Relaxed structures: TaMoN2

The amount of P in TaMoN2 was varied, by putting it in place of one N atom (site 2 of 2) in cells of 48 and 16 atoms. In each cell the atoms and the lattice relaxed.

TaMoN2 (P-3m1), relaxed in PBE:
{"group": "P-3m1", "cell": {"a": 5.793, "c": 5.775}, "sites": [["Mo", "1b", 0, 0, 0.5], ["Mo", "3e", 0, 0.5, 0], ["N", "2d", "1/3", "2/3", 0.2503], ["N", "6i", 0.1671, 0.3343, 0.7507], ["Ta", "1a", 0, 0, 0], ["Ta", "3f", 0, 0.5, 0.5]]}

P substituting for N (site 2 of 2) in TaMoN2 (P-3m1), 4.17% P, relaxed in PBE:
{"group": "R3", "cell": {"a": 10.119, "c": 17.409}, "sites": [["Mo", "9b", 0.0004, 0.3335, 0.8297], ["Mo", "9b", 0.0034, 0.8323, 0.9977], ["Mo", "9b", 0.1442, 0.6673, 0.3286], ["Mo", "9b", 0.1656, 0.6687, 0.9974], ["N", "3a", 0, 0, 0.0769], ["N", "3a", 0, 0, 0.4133], ["N", "9b", 0, 0.5001, 0.7479], ["N", "9b", 0.001, 0.1667, 0.248], ["N", "9b", 0.0019, 0.1695, 0.5816], ["N", "9b", 0.0049, 0.5027, 0.0811], ["N", "9b", 0.008, 0.6694, 0.9103], ["N", "9b", 0.1678, 0.4987, 0.5813], ["N", "9b", 0.1684, 0.8302, 0.7466], ["P", "3a", 0, 0, 0.7377], ["Ta", "9b", 0.0003, 0.8366, 0.1636], ["Ta", "9b", 0.001, 0.3339, 0.9968], ["Ta", "9b", 0.0014, 0.8302, 0.8336], ["Ta", "9b", 0.1653, 0.163, 0.498]]}

P substituting for N (site 2 of 2) in TaMoN2 (P-3m1), 12.5% P, relaxed in PBE:
{"group": "P3m1", "cell": {"a": 5.938, "c": 5.862}, "sites": [["Mo", "1b", "1/3", "2/3", 0.4889], ["Mo", "3d", 0.2984, 0.1492, 0.9873], ["N", "1a", 0, 0, 0.7264], ["N", "3d", 0.0051, 0.5025, 0.7444], ["N", "3d", 0.1653, 0.3306, 0.2417], ["P", "1c", "2/3", "1/3", 0.2184], ["Ta", "1b", "1/3", "2/3", 0.9913], ["Ta", "3d", 0.331, 0.1655, 0.503]]}
